Relaxed structures from a DFT study of Si on O's site in HfO2 (Pca21)

They can include metastable forms and reference structures, such as a clean host or a free molecule. Learned potentials proposed many of the starting structures, and made any amorphous part.

A periodic cell (Hf64O127Si, charge +4), relaxed in r2SCAN:
192
Lattice="0 10.0601 10.1175 0 10.0601 -10.1175 -10.4923 10.0601 0" pbc="T T T"
O -3.848 14.892 -8.85
O -6.461 15.298 -8.857
O -1.221 10.263 -8.849
O -9.118 20.077 -8.825
O -1.858 12.879 -8.306
O -7.193 17.998 -8.264
Hf -0.199 8.864 -7.564
Hf -2.823 11.215 -7.566
Hf -5.434 13.922 -7.574
Hf -8.039 16.257 -7.579
O -1.397 10.255 -6.317
O -4.067 14.907 -6.309
O -6.681 15.257 -6.343
O -9.254 19.869 -6.29
O -1.52 15.31 -6.244
O -6.599 20.211 -6.209
O -0.714 7.88 -5.784
O -3.342 12.222 -5.778
O -3.356 17.298 -5.8
O -5.966 17.905 -5.774
O -8.604 22.261 -5.8
O -5.961 12.912 -5.744
O -0.761 12.912 -5.727
O -8.57 17.221 -5.733
Hf -5.07 11.224 -5.067
Hf -7.705 13.919 -5.062
Hf -10.34 16.241 -5.069
Hf -5.077 16.266 -5.051
Hf -2.454 8.882 -5.039
Hf -2.515 13.875 -4.964
Hf -7.69 18.86 -4.96
Hf -10.325 21.277 -5.014
O -1.209 5.222 -3.781
O -3.85 9.866 -3.783
O -6.471 10.27 -3.778
O -1.222 10.255 -3.779
O -9.106 14.893 -3.82
O -3.839 14.92 -3.776
O -6.466 15.26 -3.844
O -1.205 15.262 -3.766
O -9.081 19.939 -3.778
O -3.81 19.939 -3.778
O -6.433 20.301 -3.751
O -9.065 24.97 -3.797
O -4.529 12.248 -3.277
O -9.781 17.286 -3.26
O -1.884 17.936 -3.257
O -9.786 22.303 -3.255
O -7.15 22.965 -3.271
O -1.913 7.892 -3.24
O -1.936 12.92 -3.191
O -4.524 17.269 -3.233
O -7.139 17.953 -3.199
O -7.186 12.963 -3.128
Hf -7.99 11.171 -2.616
Hf -5.351 13.942 -2.595
Hf -8.085 16.293 -2.602
Hf -0.169 3.848 -2.538
Hf -2.783 6.207 -2.518
Hf -5.417 8.873 -2.505
Hf -0.178 8.907 -2.519
Hf -2.808 11.219 -2.499
Hf -0.158 13.915 -2.493
Hf -2.77 16.265 -2.521
Hf -5.384 18.957 -2.489
Hf -8.03 21.295 -2.504
O -6.504 15.473 -1.404
O -1.377 5.206 -1.251
O -1.421 10.238 -1.254
O -9.203 14.914 -1.307
O -3.998 14.893 -1.26
O -9.281 19.925 -1.252
O -9.266 24.987 -1.263
O -4.055 9.878 -1.25
O -6.692 10.316 -1.214
O -1.391 15.302 -1.246
O -4.027 19.952 -1.248
O -6.66 20.32 -1.241
O -0.716 2.835 -0.723
O -3.329 7.204 -0.712
O -5.966 7.919 -0.691
O -0.705 7.878 -0.716
O -3.354 12.232 -0.697
O -0.708 12.919 -0.699
O -5.957 12.97 -0.73
O -8.558 17.225 -0.7
O -3.301 17.273 -0.724
O -0.685 17.992 -0.701
O -8.581 22.303 -0.719
O -3.323 22.299 -0.707
O -5.951 22.987 -0.721
O -8.579 27.374 -0.728
O -5.912 18 -0.65
Hf -7.452 14.192 -0.269
O -8.703 12.441 -0.228
Hf -10.479 11.121 -0.097
Hf -2.463 3.866 0.003
Hf -5.079 6.194 -0.016
Hf -7.695 8.897 0.045
Hf -2.462 8.894 0.019
Hf -5.066 11.235 0.024
Hf -2.442 13.923 0.009
Hf -10.345 16.295 -0.03
Hf -4.991 16.322 0.005
Hf -7.691 18.95 0.009
Hf -2.47 18.943 0.019
Hf -10.314 21.293 0.021
Hf -5.085 21.308 0.021
Hf -7.696 23.979 0.014
Hf -10.316 26.334 0.01
O -9.093 14.669 1.226
O -6.475 15.23 1.199
O -1.259 5.265 1.294
O -3.833 9.895 1.272
O -1.204 10.243 1.272
O -6.432 10.25 1.339
Si -8.981 12.978 1.343
O -3.828 14.914 1.281
O -1.204 15.289 1.277
O -9.081 19.905 1.278
O -3.84 19.928 1.275
O -6.462 20.306 1.283
O -9.081 24.978 1.261
O -4.557 7.202 1.79
O -1.923 7.901 1.819
O -4.61 12.255 1.82
O -1.935 12.92 1.823
O -9.789 17.167 1.801
O -4.532 17.26 1.823
O -7.17 17.932 1.839
O -1.923 17.956 1.816
O -9.781 22.284 1.826
O -4.526 22.296 1.828
O -7.164 22.976 1.817
O -9.772 27.356 1.809
O -7.402 12.863 1.871
Hf -2.856 6.245 2.528
Hf -0.171 8.876 2.53
Hf -2.791 11.241 2.548
Hf -0.175 13.908 2.529
Hf -5.417 18.948 2.536
Hf -8.042 21.289 2.544
Hf -5.376 8.853 2.565
Hf -5.379 13.945 2.579
Hf -8.051 16.308 2.594
Hf -2.78 16.264 2.551
Hf -0.445 4 2.731
Hf -7.922 10.974 2.744
O -4.029 9.885 3.808
O -1.405 10.243 3.789
O -9.345 14.916 3.783
O -4.056 14.899 3.8
O -6.685 15.241 3.767
O -1.42 15.267 3.806
O -9.285 19.92 3.796
O -4.028 19.919 3.797
O -6.649 20.299 3.804
O -9.291 24.952 3.779
O -0.7 7.876 4.336
O -3.333 12.243 4.344
O -5.988 12.86 4.288
O -8.57 17.254 4.339
O -5.955 17.933 4.34
O -0.695 12.914 4.357
O -3.324 17.253 4.362
O -8.563 22.265 4.387
Hf -7.685 18.94 5.05
Hf -2.442 8.89 5.064
Hf -5.045 11.235 5.108
Hf -7.706 13.897 5.079
Hf -2.441 13.911 5.078
Hf -10.33 16.284 5.122
Hf -5.067 16.276 5.088
Hf -10.32 21.288 5.066
O -1.191 10.245 6.329
O -3.823 14.91 6.328
O -6.454 15.267 6.308
O -9.068 19.908 6.309
O -4.52 12.25 6.873
O -1.89 12.916 6.867
O -9.77 17.266 6.872
O -4.54 17.26 6.893
O -7.153 17.957 6.869
O -9.751 22.266 6.953
Hf -0.167 8.872 7.58
Hf -2.805 11.255 7.59
Hf -5.416 13.926 7.597
Hf -8.025 16.266 7.599
O -1.434 10.233 8.839
O -6.644 15.292 8.848
O -9.269 20.042 8.832
O -4.015 14.897 8.854

A periodic cell (Hf32O63Si, charge +4), relaxed in r2SCAN:
96
Lattice="10.4923 0 0 5.2462 -10.0601 0 5.2462 0 -10.1175" pbc="T T T"
O 14.564 -9.903 -8.861
O 19.932 -9.729 -8.9
O 17.151 -5.287 -8.858
O 9.237 -4.87 -8.864
O 14.506 -4.82 -8.866
O 11.886 -0.229 -8.868
O 6.696 -0.041 -8.926
O 11.882 -5.268 -8.841
O 5.966 -2.898 -8.363
O 16.346 -7.861 -8.336
O 13.714 -7.204 -8.305
O 11.197 -2.922 -8.308
O 8.558 -2.173 -8.313
O 13.843 -2.077 -8.292
O 8.669 -7.371 -8.166
Si 9.897 -8.5 -7.796
Hf 15.52 -6.149 -7.574
Hf 7.68 -3.88 -7.618
Hf 12.978 -3.822 -7.603
Hf 5.162 -1.311 -7.564
Hf 10.306 -1.252 -7.591
Hf 13.064 -8.952 -7.545
Hf 17.792 -8.9 -7.508
Hf 10.373 -5.91 -7.491
O 9.257 -9.507 -6.56
O 6.485 -0.183 -6.353
O 14.349 -9.896 -6.314
O 6.468 -5.22 -6.34
O 11.761 -5.138 -6.296
O 9.104 -4.786 -6.336
O 14.348 -4.805 -6.323
O 11.675 -0.202 -6.299
O 12.436 -7.872 -5.801
O 15.029 -7.203 -5.79
O 9.86 -7.128 -5.803
O 7.119 -2.842 -5.843
O 12.419 -2.841 -5.797
O 9.79 -2.18 -5.768
O 4.536 -2.087 -5.794
O 7.106 -7.883 -5.729
Hf 8.051 -6.196 -5.054
Hf 5.432 -3.863 -5.051
Hf 8.041 -1.212 -5.054
Hf 15.856 -8.878 -4.967
Hf 10.764 -8.843 -4.985
Hf 13.319 -6.196 -5.034
Hf 10.681 -3.825 -4.999
Hf 13.259 -1.257 -4.964
O 9.3 -9.907 -3.899
O 14.518 -9.911 -3.786
O 6.657 -5.24 -3.811
O 11.915 -5.235 -3.787
O 9.28 -4.856 -3.81
O 14.546 -4.851 -3.788
O 6.683 -0.182 -3.807
O 11.91 -0.189 -3.823
O 8.611 -7.233 -3.316
O 13.857 -7.226 -3.253
O 5.979 -2.867 -3.272
O 3.341 -2.196 -3.256
O 8.593 -2.221 -3.275
O 11.234 -7.9 -3.212
O 11.248 -2.876 -3.249
O 5.944 -7.954 -3.146
Hf 7.77 -8.915 -2.595
Hf 5.115 -1.186 -2.556
Hf 10.314 -1.237 -2.56
Hf 12.975 -8.902 -2.514
Hf 5.096 -6.215 -2.515
Hf 10.329 -6.204 -2.537
Hf 7.713 -3.893 -2.538
Hf 12.978 -3.903 -2.514
O 1.304 -0.306 -1.366
O 9.126 -9.883 -1.316
O 14.372 -9.917 -1.29
O 11.749 -5.272 -1.277
O 6.483 -5.234 -1.267
O 3.862 -4.886 -1.267
O 9.115 -4.855 -1.285
O 6.493 -0.225 -1.287
O 7.195 -7.918 -0.744
O 12.437 -7.938 -0.674
O 4.561 -7.235 -0.67
O 9.786 -7.216 -0.74
O 1.944 -2.911 -0.702
O 7.176 -2.883 -0.709
O 4.558 -2.194 -0.746
O 9.796 -2.19 -0.721
Hf 5.516 -8.995 -0.309
Hf 10.644 -8.924 -0.065
Hf 10.682 -3.9 -0.05
Hf 8.056 -6.216 -0.019
Hf 13.282 -6.218 -0.044
Hf 5.42 -3.878 -0.026
Hf 2.834 -1.201 -0.029
Hf 8.033 -1.223 -0.031

A periodic cell (Hf64O127Si, charge +4), relaxed in r2SCAN:
192
Lattice="0 10.0601 10.1175 0 10.0601 -10.1175 -10.4923 10.0601 0" pbc="T T T"
O -1.071 10.416 -8.89
O -3.838 14.856 -8.844
O -6.472 15.309 -8.843
O -7.191 17.979 -8.274
O -1.828 12.759 -8.144
Si -0.6 11.637 -7.79
Hf -5.471 13.981 -7.559
Hf -8.034 16.256 -7.584
Hf -0.113 8.756 -7.537
Hf -3.189 11.227 -7.487
O -1.228 10.638 -6.559
O -4.034 14.908 -6.312
O -6.67 15.296 -6.312
O -9.262 19.941 -6.329
O -0.749 7.99 -5.767
O -5.971 12.933 -5.765
O -0.654 13.006 -5.766
O -8.632 17.297 -5.804
O -3.347 17.279 -5.789
O -5.964 17.938 -5.763
O -8.563 22.318 -5.794
O -3.398 12.252 -5.726
Hf -5.147 11.271 -4.963
Hf -7.713 13.924 -5.047
Hf -2.455 13.941 -5.024
Hf -10.329 16.263 -5.041
Hf -5.076 16.268 -5.034
Hf -7.686 18.922 -5.026
Hf -10.24 21.346 -4.962
Hf -2.53 8.788 -4.906
O -1.215 10.215 -3.901
O -1.22 5.231 -3.781
O -3.857 9.889 -3.753
O -6.473 10.238 -3.76
O -9.109 14.906 -3.788
O -3.837 14.893 -3.781
O -6.473 15.283 -3.783
O -1.22 15.281 -3.794
O -3.831 19.928 -3.79
O -9.059 19.964 -3.786
O -6.444 20.299 -3.781
O -9.069 24.971 -3.771
O -7.169 12.913 -3.257
O -1.906 12.901 -3.275
O -9.792 17.282 -3.257
O -1.917 17.931 -3.26
O -7.151 22.973 -3.25
O -1.931 7.874 -3.216
O -4.568 12.238 -3.197
O -4.538 17.253 -3.238
O -7.169 17.942 -3.235
O -9.765 22.309 -3.213
Hf -8.006 11.215 -2.564
Hf -0.175 3.856 -2.519
Hf -2.811 6.17 -2.516
Hf -5.423 8.871 -2.492
Hf -0.156 8.907 -2.527
Hf -2.807 11.252 -2.503
Hf -5.437 13.937 -2.5
Hf -0.174 13.937 -2.511
Hf -8.054 16.263 -2.511
Hf -2.8 16.255 -2.525
Hf -5.411 18.934 -2.523
Hf -8.009 21.298 -2.496
O -1.416 5.2 -1.26
O -1.406 10.248 -1.308
O -4.045 14.918 -1.258
O -6.67 15.285 -1.255
O -1.41 15.284 -1.266
O -9.275 19.929 -1.267
O -4.023 19.921 -1.264
O -6.645 20.303 -1.256
O -9.275 24.952 -1.258
O -4.032 9.866 -1.245
O -6.655 10.254 -1.24
O -9.292 14.899 -1.244
O -0.708 2.846 -0.66
O -3.335 7.185 -0.711
O -5.956 7.877 -0.702
O -0.708 7.886 -0.732
O -8.578 12.221 -0.719
O -3.333 12.24 -0.709
O -5.97 12.929 -0.692
O -0.712 12.924 -0.719
O -8.59 17.255 -0.696
O -3.33 17.268 -0.707
O -5.957 17.947 -0.707
O -0.711 17.965 -0.704
O -8.564 22.284 -0.698
O -3.322 22.271 -0.676
O -5.959 22.966 -0.722
O -8.563 27.307 -0.687
Hf -10.256 11.15 -0.295
Hf -2.474 3.872 -0.043
Hf -5.071 6.189 -0.003
Hf -7.675 8.874 0.022
Hf -2.453 8.892 -0.003
Hf -5.072 11.235 0.012
Hf -7.701 13.918 0.002
Hf -2.454 13.922 0.018
Hf -10.332 16.283 0.002
Hf -5.096 16.257 0.015
Hf -2.474 18.906 -0.017
Hf -7.708 18.952 0.003
Hf -10.321 21.302 0.01
Hf -5.111 21.268 -0.038
Hf -7.705 23.969 0.022
Hf -10.319 26.306 -0.024
O -9.063 10.042 1.211
O -1.215 10.249 1.244
O -1.273 5.195 1.266
O -3.825 9.87 1.274
O -6.424 10.236 1.294
O -9.122 14.849 1.307
O -3.844 14.91 1.266
O -6.482 15.264 1.273
O -1.221 15.319 1.272
O -9.088 19.923 1.265
O -3.873 19.914 1.27
O -6.469 20.315 1.273
O -9.094 24.97 1.268
O -4.563 7.184 1.804
O -1.921 7.887 1.808
O -4.568 12.238 1.821
O -7.28 12.897 1.821
O -1.926 12.94 1.823
O -9.811 17.218 1.838
O -4.536 17.264 1.818
O -7.177 17.947 1.813
O -1.908 18.051 1.838
O -9.798 22.298 1.818
O -4.614 22.337 1.795
O -7.184 23.006 1.837
O -9.771 27.323 1.783
Hf -2.843 6.238 2.525
Hf -5.394 8.875 2.548
Hf -0.175 8.898 2.529
Hf -2.8 11.245 2.534
Hf -5.429 13.912 2.545
Hf -0.176 13.926 2.54
Hf -2.804 16.264 2.525
Hf -5.474 18.905 2.543
Hf -8.059 21.301 2.544
Hf -0.153 4.164 2.649
Hf -7.931 11.168 2.598
Hf -8.03 16.28 2.552
O -1.407 5.295 3.803
O -4.037 9.881 3.802
O -6.634 10.233 3.821
O -1.415 10.261 3.777
O -4.037 14.905 3.777
O -6.661 15.276 3.805
O -1.411 15.319 3.804
O -9.295 19.949 3.779
O -6.669 20.317 3.813
O -9.287 24.983 3.802
O -9.258 14.984 3.854
O -4.061 19.919 3.854
O -5.957 12.91 4.335
O -3.332 17.244 4.349
O -8.575 17.295 4.342
O -5.959 17.934 4.334
O -0.698 7.925 4.367
O -3.326 12.237 4.356
O -0.703 12.944 4.361
O -8.589 22.299 4.369
Hf -2.462 8.904 5.048
Hf -5.058 11.239 5.083
Hf -7.678 13.93 5.093
Hf -2.447 13.922 5.065
Hf -5.086 16.249 5.064
Hf -10.308 16.34 5.131
Hf -7.703 18.953 5.066
Hf -10.331 21.294 5.057
O -1.229 10.254 6.309
O -3.845 14.896 6.321
O -6.448 15.275 6.335
O -9.089 19.937 6.288
O -4.535 12.222 6.892
O -1.922 12.932 6.897
O -9.772 17.257 6.904
O -4.52 17.278 6.856
O -7.159 17.943 6.879
O -9.811 22.249 6.953
Hf -0.202 8.863 7.54
Hf -2.805 11.238 7.582
Hf -5.422 13.903 7.596
Hf -8.014 16.261 7.62
O -1.396 10.229 8.826
O -9.223 19.841 8.763
O -4.011 14.87 8.856
O -6.638 15.268 8.864

A periodic cell (Hf32O63Si, charge +3, atomic moments summing to 0.6 μB), relaxed in r2SCAN:
96
Lattice="10.4923 0 0 5.2462 -10.0601 0 5.2462 0 -10.1175" pbc="T T T"
O 17.168 -5.266 -8.859
O 9.244 -4.866 -8.867
O 14.526 -4.818 -8.859
O 11.917 -0.213 -8.858
O 6.683 -0.026 -8.905
O 14.575 -9.885 -8.849
O 19.928 -9.726 -8.847
O 11.896 -5.243 -8.822
O 16.421 -7.847 -8.322
O 13.743 -7.208 -8.306
O 5.97 -2.877 -8.344
O 11.196 -2.905 -8.301
O 8.565 -2.159 -8.304
O 13.847 -2.088 -8.311
O 8.782 -7.38 -8.093
Si 10.113 -8.467 -7.922
Hf 15.539 -6.16 -7.573
Hf 7.681 -3.856 -7.606
Hf 12.991 -3.806 -7.585
Hf 10.315 -1.224 -7.582
Hf 13.053 -8.941 -7.53
Hf 17.903 -8.915 -7.487
Hf 10.363 -5.891 -7.474
Hf 5.147 -1.274 -7.544
O 9.092 -9.767 -6.413
O 14.348 -9.883 -6.308
O 6.478 -5.222 -6.339
O 11.765 -5.123 -6.28
O 9.118 -4.762 -6.334
O 14.349 -4.815 -6.323
O 6.529 -0.258 -6.315
O 11.65 -0.173 -6.305
O 12.46 -7.875 -5.79
O 15.043 -7.192 -5.785
O 7.165 -2.872 -5.804
O 12.432 -2.794 -5.796
O 9.801 -2.159 -5.758
O 4.566 -2.148 -5.795
O 7.131 -7.875 -5.715
O 9.857 -7.081 -5.711
Hf 10.735 -8.848 -5.078
Hf 13.314 -1.15 -5.051
Hf 15.869 -8.867 -4.976
Hf 8.066 -6.189 -5.04
Hf 13.318 -6.187 -5.028
Hf 5.444 -3.863 -5.046
Hf 10.704 -3.793 -4.991
Hf 8.044 -1.202 -5.041
O 9.322 -9.858 -3.845
O 14.525 -9.891 -3.783
O 6.669 -5.233 -3.797
O 11.937 -5.197 -3.781
O 9.294 -4.826 -3.801
O 14.556 -4.836 -3.793
O 6.677 -0.17 -3.802
O 11.931 -0.177 -3.834
O 11.239 -7.875 -3.254
O 8.596 -7.191 -3.267
O 13.862 -7.208 -3.258
O 5.988 -2.855 -3.261
O 3.36 -2.154 -3.278
O 11.243 -2.856 -3.226
O 8.601 -2.197 -3.245
O 5.945 -7.944 -3.143
Hf 7.784 -8.906 -2.59
Hf 5.114 -1.164 -2.556
Hf 10.328 -1.202 -2.552
Hf 12.956 -8.882 -2.531
Hf 5.101 -6.191 -2.526
Hf 10.343 -6.2 -2.545
Hf 7.72 -3.877 -2.535
Hf 12.996 -3.837 -2.529
O 1.316 -0.281 -1.355
O 9.129 -9.86 -1.286
O 14.363 -9.894 -1.28
O 6.485 -5.215 -1.255
O 11.756 -5.242 -1.276
O 3.865 -4.839 -1.276
O 9.118 -4.833 -1.275
O 6.491 -0.195 -1.276
O 7.202 -7.886 -0.757
O 12.44 -7.902 -0.69
O 4.535 -7.189 -0.724
O 9.806 -7.194 -0.726
O 1.953 -2.886 -0.696
O 7.176 -2.86 -0.709
O 4.557 -2.173 -0.736
O 9.808 -2.167 -0.713
Hf 5.503 -8.915 -0.327
Hf 13.274 -6.169 -0.075
Hf 10.667 -8.895 -0.036
Hf 8.066 -6.198 -0.011
Hf 5.428 -3.856 -0.021
Hf 10.686 -3.875 -0.04
Hf 2.833 -1.171 -0.016
Hf 8.039 -1.208 -0.035

A periodic cell (Hf64O127Si, charge +6), relaxed in r2SCAN:
192
Lattice="0 10.0601 10.1175 0 10.0601 -10.1175 -10.4923 10.0601 0" pbc="T T T"
O -9.113 19.99 -8.853
O -1.294 10.269 -8.803
O -6.347 15.227 -8.831
O -7.146 17.93 -8.317
Hf -8.011 16.256 -7.557
Hf -0.185 8.82 -7.531
Hf -2.903 11.013 -7.476
Hf -5.392 13.877 -7.543
O -1.437 10.176 -6.284
O -4.059 14.921 -6.299
O -6.659 15.259 -6.309
O -9.27 19.974 -6.325
O -0.692 7.868 -5.761
O -3.392 12.231 -5.844
O -0.879 12.764 -5.803
O -5.969 12.909 -5.773
O -8.571 17.267 -5.775
O -3.36 17.289 -5.751
O -5.963 17.957 -5.779
Hf -2.466 8.828 -5.001
Hf -5.095 11.237 -5.026
Hf -7.707 13.907 -5.034
Hf -2.518 13.895 -5.033
Hf -10.303 16.262 -5.048
Hf -5.121 16.272 -5.028
Hf -7.693 18.935 -5.05
Hf -10.336 21.228 -5.02
O -1.212 15.26 -3.866
O -1.22 5.229 -3.831
O -3.841 9.882 -3.798
O -1.206 10.248 -3.787
O -6.473 10.264 -3.775
O -3.852 14.901 -3.794
O -6.473 15.28 -3.784
O -9.069 19.942 -3.802
O -3.827 19.916 -3.782
O -6.445 20.283 -3.798
O -9.059 24.979 -3.75
O -9.081 14.894 -3.687
O -1.896 7.887 -3.25
O -4.518 12.253 -3.285
O -1.913 12.918 -3.262
O -7.159 17.935 -3.251
O -1.876 17.919 -3.27
O -9.74 22.325 -3.347
O -7.147 22.946 -3.282
O -7.157 12.909 -3.222
O -9.764 17.264 -3.239
O -4.538 17.257 -3.238
Hf -0.206 3.867 -2.644
Hf -2.819 6.237 -2.563
Hf -0.152 8.908 -2.55
Hf -8.008 11.194 -2.589
Hf -5.389 13.926 -2.561
Hf -5.419 8.883 -2.526
Hf -2.784 11.247 -2.516
Hf -0.149 13.922 -2.528
Hf -2.79 16.242 -2.539
Hf -8.017 16.32 -2.517
Hf -5.4 18.943 -2.519
Hf -8.025 21.289 -2.504
O -1.49 5.224 -1.301
O -4.03 9.854 -1.266
O -1.405 10.249 -1.269
O -4.031 14.888 -1.266
O -6.65 15.277 -1.265
O -1.395 15.282 -1.291
O -9.266 19.914 -1.266
O -4.036 19.938 -1.251
O -6.645 20.294 -1.268
O -6.681 10.273 -1.246
O -9.273 24.959 -1.237
O -9.533 14.752 -1.005
O -3.35 7.214 -0.766
O -0.715 7.917 -0.799
O -5.893 12.835 -0.778
O -0.683 12.891 -0.756
O -3.297 22.289 -0.762
O -0.711 2.792 -0.719
O -5.953 7.889 -0.724
O -3.31 12.213 -0.716
O -8.633 17.19 -0.685
O -3.318 17.253 -0.743
O -5.973 17.915 -0.734
O -0.68 17.984 -0.685
O -8.565 22.283 -0.73
O -5.934 22.948 -0.748
O -8.568 27.336 -0.715
O -8.783 12.457 -0.42
Hf -2.597 3.932 -0.174
Hf -5.068 6.238 0.022
Hf -7.669 8.864 0.012
Hf -2.452 8.885 -0.036
Hf -10.419 10.964 -0.028
Hf -5.015 11.176 0.021
Hf -2.411 13.898 0
Hf -5.019 16.272 0.006
Hf -7.681 18.948 -0.014
Hf -2.482 18.893 0.015
Hf -10.315 21.285 0.013
Hf -5.064 21.286 -0.002
Hf -7.666 23.954 0.025
Hf -10.294 26.317 0.016
Hf -7.348 13.887 0.067
Hf -10.407 16.446 0.074
Si -10.018 13.622 0.265
O -0.827 4.516 1.052
O -3.607 4.898 1.279
O -3.789 9.826 1.279
O -6.432 10.213 1.272
O -1.191 10.155 1.273
O -8.944 14.622 1.326
O -3.776 14.877 1.273
O -6.357 15.235 1.302
O -1.159 15.252 1.257
O -9.068 19.869 1.273
O -3.889 19.875 1.278
O -6.45 20.29 1.254
O -9.014 24.958 1.3
O -10.164 12.405 1.549
O -1.748 7.615 1.599
O -4.259 22.395 1.726
O -4.518 7.217 1.822
O -4.488 12.202 1.802
O -7.038 12.818 1.809
O -1.853 12.871 1.79
O -9.751 17.139 1.85
O -4.511 17.245 1.794
O -7.152 17.906 1.774
O -1.91 17.938 1.816
O -9.742 22.276 1.8
O -7.058 22.907 1.797
O -9.766 27.322 1.828
Hf -0.134 8.87 2.541
Hf -7.974 11.183 2.531
Hf -2.764 11.225 2.537
Hf -0.14 13.9 2.544
Hf -2.767 16.232 2.533
Hf -5.452 18.888 2.515
Hf -8.033 21.27 2.535
Hf -5.406 8.881 2.55
Hf -5.332 13.861 2.598
Hf -7.965 16.274 2.577
Hf -2.843 6.287 2.655
Hf -10.44 13.861 2.966
O -1.411 5.095 3.656
O -4.038 9.867 3.81
O -1.395 10.21 3.786
O -6.688 10.27 3.792
O -4.012 14.89 3.813
O -6.636 15.246 3.812
O -1.397 15.257 3.776
O -9.289 19.927 3.79
O -4.058 19.893 3.796
O -6.648 20.293 3.798
O -9.269 24.946 3.847
O -9.211 15.045 3.911
O -8.809 12.474 4.012
O -0.765 7.83 4.272
O -3.337 12.238 4.321
O -3.32 17.241 4.338
O -8.569 17.325 4.303
O -5.962 17.914 4.308
O -8.567 22.28 4.347
O -5.994 12.876 4.359
O -0.704 12.907 4.358
Hf -2.455 13.919 5.045
Hf -2.45 8.914 5.083
Hf -5.061 11.223 5.082
Hf -7.67 13.933 5.104
Hf -5.064 16.26 5.064
Hf -7.681 18.95 5.063
Hf -10.308 21.292 5.058
Hf -10.298 16.363 5.153
O -1.208 10.245 6.325
O -3.835 14.893 6.332
O -6.451 15.27 6.329
O -9.072 19.932 6.31
O -4.536 17.288 6.832
O -4.52 12.225 6.856
O -1.91 12.921 6.882
O -9.753 17.289 6.877
O -7.148 17.947 6.866
O -9.768 22.287 6.898
Hf -0.178 8.875 7.585
Hf -2.807 11.224 7.568
Hf -5.431 13.897 7.575
Hf -8.005 16.256 7.633
O -9.241 19.961 8.823
O -1.433 10.21 8.851
O -4.081 14.912 8.851
O -6.652 15.265 8.875

A periodic cell (Hf32O63Si, charge +6), relaxed in r2SCAN:
96
Lattice="10.4923 0 0 5.2462 -10.0601 0 5.2462 0 -10.1175" pbc="T T T"
Hf 15.942 -8.892 -10.078
Hf 10.689 -8.825 -10.06
Hf 10.619 -3.752 -10.073
Hf 15.94 -3.849 -10.109
Hf 13.319 -1.129 -10.106
O 9.19 -4.779 -8.872
O 6.624 -0.225 -8.852
O 14.519 -9.889 -8.845
O 19.819 -9.805 -8.781
O 17.128 -5.237 -8.814
O 14.496 -4.882 -8.798
O 11.907 -0.177 -8.843
O 8.444 -7.276 -8.407
O 5.95 -2.826 -8.379
O 13.864 -2.1 -8.398
O 16.371 -7.909 -8.257
O 13.78 -7.254 -8.298
O 11.294 -2.848 -8.33
O 8.59 -2.166 -8.338
O 11.35 -7.719 -8.187
O 11.76 -5.314 -8.078
Hf 12.991 -9.18 -7.619
Hf 9.848 -6.235 -7.588
Hf 7.617 -3.783 -7.564
Hf 5.061 -1.189 -7.592
Hf 10.332 -1.201 -7.591
Hf 18.155 -8.961 -7.537
Hf 15.628 -6.232 -7.481
Si 12.59 -6.564 -7.37
Hf 13.026 -3.584 -7.418
O 13.539 -5.427 -6.485
O 9.059 -10.001 -6.268
O 14.311 -9.872 -6.275
O 8.898 -4.924 -6.297
O 11.688 -0.219 -6.291
O 6.433 -0.1 -6.303
O 6.226 -5.096 -6.203
O 12.4 -7.603 -6.066
O 14.751 -2.556 -6.053
O 9.683 -2.172 -5.894
O 7.143 -7.849 -5.816
O 9.725 -7.233 -5.804
O 7.044 -2.713 -5.821
O 12.212 -2.914 -5.719
O 15.02 -7.231 -5.646
Hf 10.602 -8.892 -5.041
Hf 15.958 -8.875 -5.003
Hf 13.243 -1.212 -5.008
Hf 8.049 -1.147 -5.015
Hf 7.974 -6.235 -4.91
Hf 5.466 -3.715 -4.855
Hf 10.446 -3.528 -4.674
Hf 13.319 -6.425 -4.584
O 11.903 -5.065 -3.926
O 9.324 -9.875 -3.787
O 14.591 -4.937 -3.843
O 11.962 -0.168 -3.751
O 6.668 -0.124 -3.772
O 14.538 -9.867 -3.735
O 9.305 -4.916 -3.745
O 11.559 -7.662 -3.561
O 6.734 -5.146 -3.603
O 8.855 -2.356 -3.465
O 3.54 -2.269 -3.388
O 6.088 -7.813 -3.262
O 8.749 -7.282 -3.26
O 6.149 -2.721 -3.226
O 11.366 -2.697 -3.131
O 14.017 -7.242 -2.918
Hf 10.422 -6.198 -2.574
Hf 7.75 -8.876 -2.481
Hf 13.034 -3.83 -2.528
Hf 5.121 -1.109 -2.494
Hf 12.979 -8.929 -2.433
Hf 5.241 -6.188 -2.362
Hf 7.788 -3.787 -2.408
Hf 10.386 -1.057 -2.427
O 9.128 -9.874 -1.25
O 11.779 -5.209 -1.321
O 3.926 -4.794 -1.297
O 9.197 -4.83 -1.268
O 14.396 -9.809 -1.197
O 6.508 -0.162 -1.247
O 1.254 -0.129 -1.216
O 6.564 -5.184 -0.984
O 12.362 -7.853 -0.75
O 9.817 -7.215 -0.775
O 4.539 -2.163 -0.759
O 9.76 -2.183 -0.784
O 7.189 -7.839 -0.71
O 1.952 -2.871 -0.729
O 7.159 -2.787 -0.716
O 4.609 -7.11 -0.544
Hf 8.217 -6.202 -0.106
Hf 13.257 -6.147 -0.07
Hf 2.797 -1.198 -0.015
